Relaxed structures: TaNb2C3

A uniaxial stress strained TaNb2C3 along [0001]. Positive strain is tensile. Indices refer to the conventional cell of the ordered crystal (P-3m1). On the cubic axes of the simpler crystal in which Nb and Ta aren't told apart, [0001] is of the type <111>. The atoms and the rest of the lattice relaxed, so that the only stress is the imposed one.

TaNb2C3 (P-3m1), +1.2% uniaxial strain along [0001], relaxed in PBE (VASP):
{"group": "P-3m1", "cell": {"a": 3.158, "c": 7.861}, "sites": [["C", "1a", 0, 0, 0], ["C", "2d", "1/3", "2/3", 0.6647], ["Nb", "2d", "1/3", "2/3", 0.1657], ["Ta", "1b", 0, 0, 0.5]]}

TaNb2C3 (P-3m1), +2.4% uniaxial strain along [0001], relaxed in PBE (VASP):
{"group": "P-3m1", "cell": {"a": 3.149, "c": 7.954}, "sites": [["C", "1a", 0, 0, 0], ["C", "2d", "1/3", "2/3", 0.6646], ["Nb", "2d", "1/3", "2/3", 0.1657], ["Ta", "1b", 0, 0, 0.5]]}

TaNb2C3 (P-3m1), +3.6% uniaxial strain along [0001], relaxed in PBE (VASP):
{"group": "P-3m1", "cell": {"a": 3.14, "c": 8.047}, "sites": [["C", "1a", 0, 0, 0], ["C", "2d", "1/3", "2/3", 0.6645], ["Nb", "2d", "1/3", "2/3", 0.1658], ["Ta", "1b", 0, 0, 0.5]]}

TaNb2C3 (P-3m1), +3.6% uniaxial strain along [0001], other dimensions held, relaxed in PBE (VASP):
{"group": "P-3m1", "cell": {"a": 3.168, "c": 8.047}, "sites": [["C", "1a", 0, 0, 0], ["C", "2d", "1/3", "2/3", 0.6643], ["Nb", "2d", "1/3", "2/3", 0.1657], ["Ta", "1b", 0, 0, 0.5]]}
